Relaxed structures: ZrNbCN

The C and N atoms of ZrNbCN were arranged in different patterns on the sites that they share. All patterns used one cell of 16 atoms with 8 of these sites, and the atoms and the lattice relaxed.

ZrNbCN (P4mm), P4mm order with 17% unlike pairs, relaxed in PBE:
{"group": "P4mm", "cell": {"a": 3.22, "c": 18.175}, "sites": [["C", "1a", 0, 0, 0.2511], ["C", "1a", 0, 0, 0.9977], ["C", "1b", 0.5, 0.5, 0.1239], ["C", "1b", 0.5, 0.5, 0.3762], ["N", "1a", 0, 0, 0.5016], ["N", "1a", 0, 0, 0.7505], ["N", "1b", 0.5, 0.5, 0.6261], ["N", "1b", 0.5, 0.5, 0.8735], ["Nb", "1a", 0, 0, 0.1239], ["Nb", "1a", 0, 0, 0.3732], ["Nb", "1a", 0, 0, 0.6266], ["Nb", "1a", 0, 0, 0.8765], ["Zr", "1b", 0.5, 0.5, 0.2496], ["Zr", "1b", 0.5, 0.5, 0.5025], ["Zr", "1b", 0.5, 0.5, 0.7489], ["Zr", "1b", 0.5, 0.5, 0.9982]]}

ZrNbCN (P4/mmm), P4/mmm order with 67% unlike pairs, relaxed in PBE:
{"group": "P4/mmm", "cell": {"a": 3.236, "c": 4.509}, "sites": [["C", "1b", 0, 0, 0.5], ["N", "1c", 0.5, 0.5, 0], ["Nb", "1a", 0, 0, 0], ["Zr", "1d", 0.5, 0.5, 0.5]]}

ZrNbCN (P4mm), P4mm order with 33% unlike pairs, relaxed in PBE:
{"group": "P4mm", "cell": {"a": 3.221, "c": 9.093}, "sites": [["C", "1a", 0, 0, 0.9949], ["C", "1b", 0.5, 0.5, 0.2461], ["N", "1a", 0, 0, 0.4971], ["N", "1b", 0.5, 0.5, 0.745], ["Nb", "1a", 0, 0, 0.2386], ["Nb", "1a", 0, 0, 0.7532], ["Zr", "1b", 0.5, 0.5, 0.4954], ["Zr", "1b", 0.5, 0.5, 0.9935]]}

ZrNbCN (P4/mmm), P4/mmm order with 33% unlike pairs, relaxed in PBE:
{"group": "P4/mmm", "cell": {"a": 3.221, "c": 18.181}, "sites": [["C", "2g", 0, 0, 0.2513], ["C", "2h", 0.5, 0.5, 0.1258], ["N", "1a", 0, 0, 0], ["N", "1b", 0, 0, 0.5], ["N", "2h", 0.5, 0.5, 0.3765], ["Nb", "2g", 0, 0, 0.1295], ["Nb", "2g", 0, 0, 0.3726], ["Zr", "1c", 0.5, 0.5, 0], ["Zr", "1d", 0.5, 0.5, 0.5], ["Zr", "2h", 0.5, 0.5, 0.2523]]}
